Relaxed structures: CuInS2

A uniaxial stress strained CuInS2 along [100]. Positive strain is tensile. Indices refer to the conventional cell of the ordered crystal (P-4m2). The atoms and the rest of the lattice relaxed, so that the only stress is the imposed one.

CuInS2 (P-4m2), -2% uniaxial strain along [100], relaxed in PBEsol (VASP):
{"group": "Pmm2", "cell": {"a": 3.828, "b": 3.904, "c": 5.526}, "sites": [["Cu", "1a", 0, 0, 0.0028], ["In", "1d", 0.5, 0.5, 0.5014], ["S", "1b", 0, 0.5, 0.2168], ["S", "1c", 0.5, 0, 0.779]]}

CuInS2 (P-4m2), -1% uniaxial strain along [100], relaxed in PBEsol (VASP):
{"group": "Pmm2", "cell": {"a": 3.867, "b": 3.905, "c": 5.489}, "sites": [["Cu", "1a", 0, 0, 0.0013], ["In", "1d", 0.5, 0.5, 0.5007], ["S", "1b", 0, 0.5, 0.2176], ["S", "1c", 0.5, 0, 0.7804]]}

CuInS2 (P-4m2), +1% uniaxial strain along [100], relaxed in PBEsol (VASP):
{"group": "Pmm2", "cell": {"a": 3.907, "b": 3.945, "c": 5.413}, "sites": [["Cu", "1a", 0, 0, 0.0012], ["In", "1d", 0.5, 0.5, 0.5007], ["S", "1b", 0, 0.5, 0.2169], ["S", "1c", 0.5, 0, 0.7812]]}

CuInS2 (P-4m2), +2% uniaxial strain along [100], relaxed in PBEsol (VASP):
{"group": "Pmm2", "cell": {"a": 3.909, "b": 3.984, "c": 5.375}, "sites": [["Cu", "1a", 0, 0, 0.0024], ["In", "1d", 0.5, 0.5, 0.5015], ["S", "1b", 0, 0.5, 0.2155], ["S", "1c", 0.5, 0, 0.7806]]}

CuInS2 (P-4m2), +2% uniaxial strain along [100], other dimensions held, relaxed in PBEsol (VASP):
{"group": "Pmm2", "cell": {"a": 3.906, "b": 3.984, "c": 5.452}, "sites": [["Cu", "1a", 0, 0, 0.0023], ["In", "1d", 0.5, 0.5, 0.5015], ["S", "1b", 0, 0.5, 0.2165], ["S", "1c", 0.5, 0, 0.7796]]}
